Trigonal Hf3CN from first principles

This crystal was derived from Zr3CN (R3m; itself made from Hf3N2 by substitution) by replacing Zr by Hf.

Structure relaxed by PBEsol in the program VASP. Relaxed separately: the machine-learned potential PET-OMAD-S.

Computing times, on virtual CPUs of a shared server
Method | k-points | One run
PBEsol (VASP) | 14×14×14 | 2.3 min on 1 CPU
SCAN (VASP) | 14×14×14 | 2.7 min on 4 CPUs
PET-OMAD-S | n/a | under 1 s on 1 CPU
One run is the wall time to compute the 5-atom cell from scratch, at fixed geometry with those k-points, plus any analysis of its bands, orbitals and charges, which differs between methods.

The formation energy's elemental references include diamond-cubic C. The plasma energy is the unscreened one, from the bands' slopes on the Fermi surface, which was sampled on a fine grid of its own, and not on the k-mesh. It is not the plasmon's energy, which is shifted by transitions between bands. Among metals that have been measured, Drude fits to optical data mostly come within 10% of such values for simple and noble metals. They are up to about 40% lower for transition metals and their compounds, and lower still for strongly correlated ones. The mean over directions is a root mean square. Spin-orbit coupling can matter with Hf: in tests on metals with 5d elements, it lowered the plasma energy by 5% typically and 17% at most. The product ρλ of resistivity and mean free path follows from the Fermi surface alone, which was sampled on a fine grid of its own, and not on the k-mesh. It assumes one mean free path λ for all electrons, and gives neither ρ nor λ by itself. The smaller it is, the less resistivity a thin film's or wire's surfaces add. As a guide to real films it is rough: among metals that have been measured, fits to resistivity against thickness match it for some, and are larger for most, at times tenfold. The mean over directions is a harmonic one. Spin-orbit coupling can matter with Hf: in tests on W and Pt, it raised ρλ by 10 to 25%.

Method | Formation energy (eV/atom) | Volume per atom (Å³) | Drude plasma energy (mean over directions), in eV | Resistivity times mean free path, ρλ (mean over directions), in 10⁻¹⁶ Ω m²
PBEsol | −1.262 | 14.04 | 3.14 | 14.4
PET-OMAD-S | −1.248 | 14.08 | n/a | n/a

It has no band gap in PBEsol, and the states at the Fermi level are mainly Hf d.

At 0 K, PET-OMAD-S finds no imaginary vibration in a supercell of 80 atoms.

The crystal is trigonal (R3m). Its primitive cell in extended XYZ format, in Å:
5
Lattice="-3.2375 0 0 1.6187 -2.8037 0 1.6187 0.9346 7.7326" pbc="T T T"
C 1.619 -0.935 6.409
N -1.619 -0.935 1.334
Hf 0 -1.869 2.531
Hf 0 0 5.187
Hf 0 0 0.004